Crystal record: Au3Sn2Sb2 (Cm)

Au3Sn2Sb2 was derived from Ni3Sn2Sb2 (Cm; itself made from Ni3Sn4 by substitution) by replacing Ni by Au.

Method
PBEsol: plane-wave DFT (Quantum ESPRESSO), gave the structure
PET-OMat-S: machine-learned potential, relaxed for itself

Computing times, on virtual CPUs of a shared server
Method | k-points | One run
PBEsol (Quantum ESPRESSO) | 9×9×7 | 4.8 min on 16 CPUs
LAK (VASP) | 9×9×7 | not given
PET-OMat-S | n/a | under 1 s on 1 CPU
One run is the wall time to compute the 7-atom cell from scratch, at fixed geometry with those k-points, plus any analysis of its bands, orbitals and charges, which differs between methods.

The density of states is a broadened average over interpolated bands, and can be 20% or more from the value at the Fermi level itself.

Structure
The crystal is monoclinic (Cm). Its primitive cell in JSON:
{"lattice_angstrom": [[2.161, -6.5586, 0.5384], [-2.161, -6.5586, 0.5384], [0.0, 1.8182, -5.8663]], "species": ["Au", "Au", "Au", "Sn", "Sn", "Sb", "Sb"], "fractional": [[0.0003, 0.0003, 0.0098], [0.225, 0.225, 0.3144], [0.777, 0.777, 0.6723], [0.5607, 0.5607, 0.3317], [0.8299, 0.8299, 0.181], [0.4377, 0.4377, 0.6767], [0.1694, 0.1694, 0.8142]]}

Properties
Property | PBEsol | PET-OMat-S
Formation energy (eV/atom) | −0.065 | −0.070
Volume per atom (Å³) | 23.15 | 24.46
Density of states at E_F (states/eV per atom) | 0.41 | n/a

It has no band gap in PBEsol.

Stability
At 0 K, PET-OMat-S finds almost no stiffness against one strain.